Relaxed structures: Pd

In pure Pd, a fraction x of the Pd atoms was replaced by Ru. Every composition used one cell of 4 atoms, and the atoms and the lattice relaxed.

Ru3Pd (Pm-3m), relaxed in PBE (GPAW):
{"group": "Pm-3m", "cell": {"a": 3.833}, "sites": [["Pd", "1b", 0.5, 0.5, 0.5], ["Ru", "3d", 0, 0, 0.5]]}
